Relaxed structures: RuIrGe2

Films of RuIrGe2 with (010) faces were cut to different thicknesses. Each has the bulk's composition, and bare surfaces. Indices refer to the conventional cell of the ordered crystal (Pmn21). The in-plane lattice was held at the bulk's, and all atoms relaxed.

RuIrGe2 (Pmn21), relaxed in PBEsol (VASP):
{"group": "Pmn2_1", "cell": {"a": 3.062, "b": 5.876, "c": 6.545}, "sites": [["Ge", "2a", 0, 0.4469, 0.0532], ["Ge", "2a", 0, 0.9403, 0.4458], ["Ir", "2a", 0, 0.7568, 0.7976], ["Ru", "2a", 0, 0.2557, 0.7034]]}

The (010) surface of RuIrGe2 (Pmn21), 5.9 Å film, relaxed in PBEsol (VASP):
8
Lattice="6.5452 0 0 0 3.0615 0 0 0 18.1757" pbc="T T F"
Ge 0.32 1.531 6.576
Ru 2.052 0 7.558
Ir 4.583 1.531 7.614
Ge 6.136 0 8.78
Ge 2.863 1.531 9.395
Ir 1.31 0 10.562
Ru 5.324 1.531 10.618
Ge 3.592 0 11.599

The (010) surface of RuIrGe2 (Pmn21), 11.8 Å film, relaxed in PBEsol (VASP):
16
Lattice="6.5452 0 0 0 3.0615 0 0 0 24.0511" pbc="T T F"
Ge 0.363 1.531 6.606
Ru 2.081 0 7.633
Ir 4.595 1.531 7.625
Ge 6.171 0 8.749
Ge 2.905 1.531 9.428
Ru 5.194 1.531 10.547
Ir 1.27 0 10.561
Ge 3.601 0 11.677
Ge 0.329 1.531 12.374
Ru 1.921 0 13.504
Ir 4.543 1.531 13.49
Ge 6.178 0 14.623
Ge 2.898 1.531 15.302
Ir 1.322 0 16.426
Ru 5.354 1.531 16.418
Ge 3.636 0 17.445

The (010) surface of RuIrGe2 (Pmn21), 17.6 Å film, relaxed in PBEsol (VASP):
24
Lattice="6.5452 0 0 0 3.0615 0 0 0 29.9265" pbc="T T F"
Ge 0.378 1.531 6.605
Ru 2.098 0 7.635
Ir 4.612 1.531 7.627
Ge 6.19 0 8.75
Ge 2.916 1.531 9.429
Ru 5.197 1.531 10.537
Ir 1.284 0 10.568
Ge 3.607 0 11.675
Ge 0.332 1.531 12.375
Ru 1.921 0 13.517
Ir 4.568 1.531 13.463
Ge 6.169 0 14.649
Ge 2.896 1.531 15.278
Ru 5.194 1.531 16.409
Ir 1.295 0 16.463
Ge 3.604 0 17.551
Ge 0.334 1.531 18.252
Ru 1.924 0 19.39
Ir 4.556 1.531 19.358
Ge 6.188 0 20.497
Ge 2.917 1.531 21.177
Ir 1.34 0 22.3
Ru 5.371 1.531 22.292
Ge 3.651 0 23.322
